Monoclinic CoRh3Pt2Al8 from first principles

CoRh3Pt2Al8 was modelled from Co2NiAl4 (R-3m) by replacing Ni by Pt, then replacing 75% of the Co by Rh in an ordered pattern.

How was it computed?
Structure relaxed by r2SCAN in our DFT code. Relaxed separately: the hybrid HSE06 (our DFT code) and the machine-learned potential SevenNet-l3i5.

Computing times, on virtual CPUs of a shared AMD EPYC server
Method | k-points | One run
r2SCAN (our DFT code) | 7×7×4 | 2.8 min on 1 CPU
r2SCAN (VASP) | 7×7×4 | not given
TM (VASP) | 7×7×4 | not given
r2SCAN+rVV10 (our DFT code) | 7×7×4 | 95 s on 1 CPU
HSE06 (our DFT code) | 7×7×4 | 96 s on 8 CPUs
SevenNet-l3i5 | n/a | under 1 s on 1 CPU
One run is the wall time to compute the 14-atom cell from scratch, at fixed geometry with those k-points, plus any analysis of its bands, orbitals and charges, which differs between methods.

The properties listed below are for a state with no moment on Co. HSE06 tends to make a metal's bands too wide and its moments too large, so a GGA is often nearer to measurement. The density of states is a broadened average over interpolated bands, and can be 20% or more from the value at the Fermi level itself.

Where are the atoms?
The crystal is monoclinic (Cm). Its primitive cell in extended XYZ format, in Å:
14
Lattice="-2.0827 3.6074 0 2.0824 -1.2026 -6.7178 -6.2655 -3.6174 -0.004" pbc="T T T"
Al -6.261 -1.21 -4.07
Al -2.096 -1.21 -4.008
Al -0.04 -0.023 -2.628
Al -4.141 0.014 -2.622
Al -2.094 1.196 -5.713
Al -4.18 -2.414 -5.67
Al -4.133 -2.386 -1.083
Al -2.118 1.182 -1.091
Rh -6.268 -1.214 -1.594
Rh -0.008 -0.004 -5.115
Rh -4.174 -0.005 -5.123
Co -2.079 -1.2 -1.568
Pt -0.024 -0.014 -0.017
Pt -4.154 0.006 -0.029

What does the calculation predict?
Property | r2SCAN | HSE06 | SevenNet-l3i5
Formation energy (eV/atom) | −0.898 | −0.988 | −0.887
Volume per atom (Å³) | 14.46 | 14.34 | 14.72
Density of states within 0.4 eV of E_F (states/eV per atom) | 0.30 | 0.25 | n/a

It has no band gap in r2SCAN. It has none in HSE06 either.

What is known of its stability?
Its r2SCAN energy of mixing from Co2PtAl4 and Rh2PtAl4 in the R-3m structure is +4 meV/atom.